Relaxed structures: Nb4W3Mo4

The outermost plane of W on both faces of a (110) film of Nb4W3Mo4 was replaced by Cr, Co or Ta. The film has 22 atoms in its cell. They relaxed, at the in-plane lattice that an earlier step gave it.

A (110) film of Nb4W3Mo4, about 9 Å thick (on the ordered crystal's own axes), relaxed in PBEsol:
22
Lattice="2.7585 0.0001 0 -0.9065 14.4586 0 0 0 21.4754" pbc="T T F"
Nb 1.004 1.022 6.673
W 0.011 3.521 7.062
Mo 1.844 6.018 7.423
Nb 0.935 8.601 7.688
Mo 0.021 11.193 8.153
W 1.836 13.722 8.5
Mo 1.844 1.864 8.963
Nb 0.929 4.432 9.377
Mo -0.008 7.006 9.702
W 1.869 9.557 10.057
Nb 0.916 12.121 10.504
Nb 0.936 0.239 10.971
W -0.017 2.803 11.419
Mo 1.86 5.354 11.773
Nb 0.923 7.928 12.098
Mo 0.007 10.496 12.512
W 1.868 13.097 12.975
Mo 1.831 1.167 13.323
Nb 0.917 3.759 13.788
Mo 0.008 6.342 14.052
W 1.841 8.839 14.414
Nb 0.848 11.338 14.803

A (110) film of Nb4W3Mo4, about 9 Å thick (on the ordered crystal's own axes), with Cr for the outermost W, relaxed in PBEsol:
22
Lattice="2.7585 0.0001 0 -0.9065 14.4586 0 0 0 21.1319" pbc="T T F"
Nb 0.993 1.178 6.554
Cr 0.033 3.493 7.099
Mo 1.847 5.941 7.284
Nb 0.939 8.58 7.493
Mo 0.026 11.209 7.954
W 1.844 13.767 8.322
Mo 1.86 1.885 8.841
Nb 0.922 4.418 9.228
Mo -0.013 6.994 9.512
W 1.868 9.558 9.84
Nb 0.914 12.125 10.308
Nb 0.937 0.235 10.824
W -0.016 2.802 11.292
Mo 1.865 5.366 11.62
Nb 0.93 7.942 11.904
Mo -0.008 10.475 12.291
W 1.86 13.052 12.81
Mo 1.826 1.151 13.177
Nb 0.913 3.78 13.639
Mo 0.005 6.419 13.848
Cr 1.819 8.867 14.032
Nb 0.859 11.182 14.578

A (110) film of Nb4W3Mo4, about 9 Å thick (on the ordered crystal's own axes), with Co for the outermost W, spin-polarized, relaxed in PBEsol:
22
Lattice="2.7585 0.0001 0 -0.9065 14.4586 0 0 0 21.1319" pbc="T T F"
Nb 1.038 1.195 6.587
Co 0.032 3.502 7.168
Mo 1.821 5.969 7.31
Nb 0.918 8.59 7.485
Mo 0.038 11.21 7.939
W 1.839 13.79 8.307
Mo 1.849 1.851 8.873
Nb 0.955 4.417 9.221
Mo -0.033 6.99 9.505
W 1.856 9.55 9.846
Nb 0.917 12.13 10.279
Nb 0.935 0.23 10.853
W -0.004 2.81 11.286
Mo 1.885 5.37 11.627
Nb 0.897 7.943 11.91
Mo 0.003 10.509 12.259
W 1.865 13.029 12.825
Mo 1.814 1.15 13.193
Nb 0.934 3.77 13.647
Mo 0.031 6.391 13.822
Co 1.82 8.858 13.964
Nb 0.814 11.165 14.545

A (110) film of Nb4W3Mo4, about 9 Å thick (on the ordered crystal's own axes), with Ta for the outermost W, relaxed in PBEsol:
22
Lattice="2.7585 0.0001 0 -0.9065 14.4586 0 0 0 21.1319" pbc="T T F"
Nb 0.992 0.939 6.501
Ta -0.033 3.519 6.777
Mo 1.836 6.063 7.248
Nb 0.948 8.604 7.521
Mo 0.034 11.175 8.003
W 1.84 13.704 8.335
Mo 1.822 1.86 8.778
Nb 0.936 4.447 9.194
Mo 0 7.018 9.538
W 1.884 9.551 9.906
Nb 0.919 12.117 10.347
Nb 0.933 0.243 10.785
W -0.032 2.809 11.226
Mo 1.852 5.342 11.594
Nb 0.916 7.913 11.938
Mo 0.029 10.5 12.354
W 1.864 13.115 12.796
Mo 1.818 1.185 13.129
Nb 0.904 3.756 13.611
Mo 0.016 6.297 13.884
Ta 1.885 8.841 14.355
Nb 0.86 11.421 14.631
